Relaxed structures: Pt3Sn

A uniaxial stress strained Pt3Sn along [111]. Positive strain is tensile. The atoms and the rest of the lattice relaxed, so that the only stress is the imposed one.

Pt3Sn (Pm-3m), relaxed in AM05 (VASP):
{"group": "Pm-3m", "cell": {"a": 3.995}, "sites": [["Pt", "3c", 0, 0.5, 0.5], ["Sn", "1a", 0, 0, 0]]}

Pt3Sn (Pm-3m), relaxed in r2SCAN-L (VASP):
{"group": "Pm-3m", "cell": {"a": 4.058}, "sites": [["Pt", "3c", 0, 0.5, 0.5], ["Sn", "1a", 0, 0, 0]]}

Pt3Sn (Pm-3m), relaxed in revTPSS (VASP):
{"group": "Pm-3m", "cell": {"a": 4.001}, "sites": [["Pt", "3c", 0, 0.5, 0.5], ["Sn", "1a", 0, 0, 0]]}

Pt3Sn (Pm-3m), relaxed in HSE12s (our DFT code):
{"group": "Pm-3m", "cell": {"a": 4.006}, "sites": [["Pt", "3c", 0, 0.5, 0.5], ["Sn", "1a", 0, 0, 0]]}

Pt3Sn (Pm-3m), relaxed in vdW-DF-cx (SIESTA):
{"group": "Pm-3m", "cell": {"a": 4.03}, "sites": [["Pt", "3c", 0, 0.5, 0.5], ["Sn", "1a", 0, 0, 0]]}

Pt3Sn (Pm-3m), -2% uniaxial strain along [111], relaxed in r2SCAN (our DFT code):
{"group": "R-3m", "cell": {"a": 5.735, "c": 6.833}, "sites": [["Pt", "9e", 0, 0.5, 0], ["Sn", "3a", 0, 0, 0]]}

Pt3Sn (Pm-3m), -2% uniaxial strain along [111], relaxed in PBEsol (our DFT code):
{"group": "R-3m", "cell": {"a": 5.708, "c": 6.801}, "sites": [["Pt", "9e", 0, 0.5, 0], ["Sn", "3a", 0, 0, 0]]}

Pt3Sn (Pm-3m), -2% uniaxial strain along [111], relaxed in AM05 (VASP):
{"group": "R-3m", "cell": {"a": 5.691, "c": 6.781}, "sites": [["Pt", "9e", 0, 0.5, 0], ["Sn", "3a", 0, 0, 0]]}

Pt3Sn (Pm-3m), -2% uniaxial strain along [111], relaxed in r2SCAN-L (VASP):
{"group": "R-3m", "cell": {"a": 5.782, "c": 6.889}, "sites": [["Pt", "9e", 0, 0.5, 0], ["Sn", "3a", 0, 0, 0]]}

Pt3Sn (Pm-3m), -2% uniaxial strain along [111], relaxed in revTPSS (VASP):
{"group": "R-3m", "cell": {"a": 5.699, "c": 6.791}, "sites": [["Pt", "9e", 0, 0.5, 0], ["Sn", "3a", 0, 0, 0]]}

Pt3Sn (Pm-3m), -2% uniaxial strain along [111], relaxed in HSE12s (our DFT code):
{"group": "R-3m", "cell": {"a": 5.704, "c": 6.8}, "sites": [["Pt", "9e", 0, 0.5, 0], ["Sn", "3a", 0, 0, 0]]}

Pt3Sn (Pm-3m), -2% uniaxial strain along [111], relaxed in HSE06 (our DFT code):
{"group": "R-3m", "cell": {"a": 5.716, "c": 6.813}, "sites": [["Pt", "9e", 0, 0.5, 0], ["Sn", "3a", 0, 0, 0]]}

Pt3Sn (Pm-3m), -2% uniaxial strain along [111], relaxed in vdW-DF-cx (SIESTA):
{"group": "R-3m", "cell": {"a": 5.739, "c": 6.841}, "sites": [["Pt", "9e", 0, 0.5, 0], ["Sn", "3a", 0, 0, 0]]}

Pt3Sn (Pm-3m), -1% uniaxial strain along [111], relaxed in r2SCAN (our DFT code):
{"group": "R-3m", "cell": {"a": 5.714, "c": 6.903}, "sites": [["Pt", "9e", 0, 0.5, 0], ["Sn", "3a", 0, 0, 0]]}

Pt3Sn (Pm-3m), -1% uniaxial strain along [111], relaxed in PBEsol (our DFT code):
{"group": "R-3m", "cell": {"a": 5.686, "c": 6.87}, "sites": [["Pt", "9e", 0, 0.5, 0], ["Sn", "3a", 0, 0, 0]]}

Pt3Sn (Pm-3m), -1% uniaxial strain along [111], relaxed in AM05 (VASP):
{"group": "R-3m", "cell": {"a": 5.67, "c": 6.851}, "sites": [["Pt", "9e", 0, 0.5, 0], ["Sn", "3a", 0, 0, 0]]}

Pt3Sn (Pm-3m), -1% uniaxial strain along [111], relaxed in r2SCAN-L (VASP):
{"group": "R-3m", "cell": {"a": 5.76, "c": 6.959}, "sites": [["Pt", "9e", 0, 0.5, 0], ["Sn", "3a", 0, 0, 0]]}

Pt3Sn (Pm-3m), -1% uniaxial strain along [111], relaxed in revTPSS (VASP):
{"group": "R-3m", "cell": {"a": 5.678, "c": 6.861}, "sites": [["Pt", "9e", 0, 0.5, 0], ["Sn", "3a", 0, 0, 0]]}

Pt3Sn (Pm-3m), -1% uniaxial strain along [111], relaxed in HSE12s (our DFT code):
{"group": "R-3m", "cell": {"a": 5.684, "c": 6.869}, "sites": [["Pt", "9e", 0, 0.5, 0], ["Sn", "3a", 0, 0, 0]]}

Pt3Sn (Pm-3m), -1% uniaxial strain along [111], relaxed in HSE06 (our DFT code):
{"group": "R-3m", "cell": {"a": 5.696, "c": 6.883}, "sites": [["Pt", "9e", 0, 0.5, 0], ["Sn", "3a", 0, 0, 0]]}

Pt3Sn (Pm-3m), -1% uniaxial strain along [111], relaxed in vdW-DF-cx (SIESTA):
{"group": "R-3m", "cell": {"a": 5.718, "c": 6.91}, "sites": [["Pt", "9e", 0, 0.5, 0], ["Sn", "3a", 0, 0, 0]]}

Pt3Sn (Pm-3m), +1% uniaxial strain along [111], relaxed in r2SCAN (our DFT code):
{"group": "R-3m", "cell": {"a": 5.673, "c": 7.042}, "sites": [["Pt", "9e", 0, 0.5, 0], ["Sn", "3a", 0, 0, 0]]}

Pt3Sn (Pm-3m), +1% uniaxial strain along [111], relaxed in PBEsol (our DFT code):
{"group": "R-3m", "cell": {"a": 5.647, "c": 7.009}, "sites": [["Pt", "9e", 0, 0.5, 0], ["Sn", "3a", 0, 0, 0]]}

Pt3Sn (Pm-3m), +1% uniaxial strain along [111], relaxed in AM05 (VASP):
{"group": "R-3m", "cell": {"a": 5.631, "c": 6.989}, "sites": [["Pt", "9e", 0, 0.5, 0], ["Sn", "3a", 0, 0, 0]]}

Pt3Sn (Pm-3m), +1% uniaxial strain along [111], relaxed in r2SCAN-L (VASP):
{"group": "R-3m", "cell": {"a": 5.72, "c": 7.1}, "sites": [["Pt", "9e", 0, 0.5, 0], ["Sn", "3a", 0, 0, 0]]}

Pt3Sn (Pm-3m), +1% uniaxial strain along [111], relaxed in revTPSS (VASP):
{"group": "R-3m", "cell": {"a": 5.64, "c": 6.999}, "sites": [["Pt", "9e", 0, 0.5, 0], ["Sn", "3a", 0, 0, 0]]}

Pt3Sn (Pm-3m), +1% uniaxial strain along [111], relaxed in HSE12s (our DFT code):
{"group": "R-3m", "cell": {"a": 5.648, "c": 7.008}, "sites": [["Pt", "9e", 0, 0.5, 0], ["Sn", "3a", 0, 0, 0]]}

Pt3Sn (Pm-3m), +1% uniaxial strain along [111], relaxed in HSE06 (our DFT code):
{"group": "R-3m", "cell": {"a": 5.659, "c": 7.022}, "sites": [["Pt", "9e", 0, 0.5, 0], ["Sn", "3a", 0, 0, 0]]}

Pt3Sn (Pm-3m), +1% uniaxial strain along [111], relaxed in vdW-DF-cx (SIESTA):
{"group": "R-3m", "cell": {"a": 5.68, "c": 7.05}, "sites": [["Pt", "9e", 0, 0.5, 0], ["Sn", "3a", 0, 0, 0]]}

Pt3Sn (Pm-3m), +2% uniaxial strain along [111], relaxed in r2SCAN (our DFT code):
{"group": "R-3m", "cell": {"a": 5.655, "c": 7.112}, "sites": [["Pt", "9e", 0, 0.5, 0], ["Sn", "3a", 0, 0, 0]]}

Pt3Sn (Pm-3m), +2% uniaxial strain along [111], relaxed in PBEsol (our DFT code):
{"group": "R-3m", "cell": {"a": 5.629, "c": 7.078}, "sites": [["Pt", "9e", 0, 0.5, 0], ["Sn", "3a", 0, 0, 0]]}

Pt3Sn (Pm-3m), +2% uniaxial strain along [111], relaxed in AM05 (VASP):
{"group": "R-3m", "cell": {"a": 5.613, "c": 7.058}, "sites": [["Pt", "9e", 0, 0.5, 0], ["Sn", "3a", 0, 0, 0]]}

Pt3Sn (Pm-3m), +2% uniaxial strain along [111], relaxed in r2SCAN-L (VASP):
{"group": "R-3m", "cell": {"a": 5.702, "c": 7.17}, "sites": [["Pt", "9e", 0, 0.5, 0], ["Sn", "3a", 0, 0, 0]]}

Pt3Sn (Pm-3m), +2% uniaxial strain along [111], relaxed in revTPSS (VASP):
{"group": "R-3m", "cell": {"a": 5.623, "c": 7.068}, "sites": [["Pt", "9e", 0, 0.5, 0], ["Sn", "3a", 0, 0, 0]]}

Pt3Sn (Pm-3m), +2% uniaxial strain along [111], relaxed in HSE12s (our DFT code):
{"group": "R-3m", "cell": {"a": 5.632, "c": 7.077}, "sites": [["Pt", "9e", 0, 0.5, 0], ["Sn", "3a", 0, 0, 0]]}

Pt3Sn (Pm-3m), +2% uniaxial strain along [111], relaxed in HSE06 (our DFT code):
{"group": "R-3m", "cell": {"a": 5.643, "c": 7.092}, "sites": [["Pt", "9e", 0, 0.5, 0], ["Sn", "3a", 0, 0, 0]]}

Pt3Sn (Pm-3m), +2% uniaxial strain along [111], relaxed in vdW-DF-cx (SIESTA):
{"group": "R-3m", "cell": {"a": 5.661, "c": 7.12}, "sites": [["Pt", "9e", 0, 0.5, 0], ["Sn", "3a", 0, 0, 0]]}

Pt3Sn (Pm-3m), +2% uniaxial strain along [111], other dimensions held, relaxed in r2SCAN (our DFT code):
{"group": "R-3m", "cell": {"a": 5.693, "c": 7.112}, "sites": [["Pt", "9e", 0, 0.5, 0], ["Sn", "3a", 0, 0, 0]]}

Pt3Sn (Pm-3m), +2% uniaxial strain along [111], other dimensions held, relaxed in PBEsol (our DFT code):
{"group": "R-3m", "cell": {"a": 5.666, "c": 7.078}, "sites": [["Pt", "9e", 0, 0.5, 0], ["Sn", "3a", 0, 0, 0]]}

Pt3Sn (Pm-3m), +2% uniaxial strain along [111], other dimensions held, relaxed in AM05 (VASP):
{"group": "R-3m", "cell": {"a": 5.65, "c": 7.058}, "sites": [["Pt", "9e", 0, 0.5, 0], ["Sn", "3a", 0, 0, 0]]}

Pt3Sn (Pm-3m), +2% uniaxial strain along [111], other dimensions held, relaxed in r2SCAN-L (VASP):
{"group": "R-3m", "cell": {"a": 5.739, "c": 7.17}, "sites": [["Pt", "9e", 0, 0.5, 0], ["Sn", "3a", 0, 0, 0]]}

Pt3Sn (Pm-3m), +2% uniaxial strain along [111], other dimensions held, relaxed in revTPSS (VASP):
{"group": "R-3m", "cell": {"a": 5.658, "c": 7.068}, "sites": [["Pt", "9e", 0, 0.5, 0], ["Sn", "3a", 0, 0, 0]]}

Pt3Sn (Pm-3m), +2% uniaxial strain along [111], other dimensions held, relaxed in HSE12s (our DFT code):
{"group": "R-3m", "cell": {"a": 5.665, "c": 7.077}, "sites": [["Pt", "9e", 0, 0.5, 0], ["Sn", "3a", 0, 0, 0]]}

Pt3Sn (Pm-3m), +2% uniaxial strain along [111], other dimensions held, relaxed in HSE06 (our DFT code):
{"group": "R-3m", "cell": {"a": 5.677, "c": 7.092}, "sites": [["Pt", "9e", 0, 0.5, 0], ["Sn", "3a", 0, 0, 0]]}

Pt3Sn (Pm-3m), +2% uniaxial strain along [111], other dimensions held, relaxed in vdW-DF-cx (SIESTA):
{"group": "R-3m", "cell": {"a": 5.699, "c": 7.12}, "sites": [["Pt", "9e", 0, 0.5, 0], ["Sn", "3a", 0, 0, 0]]}
